Computed properties of In2Ga2AsN3 (Fmm2)

This crystal was derived from InGaSb2 (P-4m2; itself made from GaSb by substitution) by replacing Sb by N, then replacing 25% of the N by As in an ordered pattern.

We optimised the atoms and lattice with plane-wave PBEsol in VASP, keeping the symmetry. For comparison we relaxed it with the machine-learned potential SevenNet-0.

Computing times, on virtual CPUs of a shared server
Method | k-points | One run
PBEsol (VASP) | 9×9×9 | 5 min on 2 CPUs
SevenNet-0 | n/a | under 1 s on 1 CPU
One run is the wall time to compute the 8-atom cell from scratch, at fixed geometry with those k-points, plus any analysis of its bands, orbitals and charges, which differs between methods.

The crystal is orthorhombic (Fmm2). Its primitive cell in POSCAR format:
In2Ga2AsN3
1.0
0.0726 0 -5.0349
5.0349 0 -0.0726
2.5537 -4.9726 -2.5537
Ga In As N
2 2 1 3
Direct
0.9562 0.9562 0.021
0.5228 0.5228 0.021
0.2347 0.7946 0.4707
0.7946 0.2347 0.4707
0.3604 0.3604 0.7792
0.856 0.856 0.788
0.1376 0.6376 0.2247
0.6376 0.1376 0.2247

In has 1 As at 2.49 and 3 N at 2.19 to 2.21 Å; Ga has 1 As at 2.37 and 3 N at 1.95 to 2.04 Å.

Property | Method and value
Formation energy (eV/atom) | PBEsol gives −0.107, SevenNet-0 gives −0.004
Volume per atom (Å³) | PBEsol gives 15.75, SevenNet-0 gives 16.74
Bulk modulus (GPa) | SevenNet-0 gives 85

It has no band gap in PBEsol.

At 0 K, SevenNet-0 finds no imaginary vibration in a supercell of 64 atoms. Its PBEsol energy of mixing from InGaN2 and InGaAs2 in the P-4m2 structure is +158 meV/atom.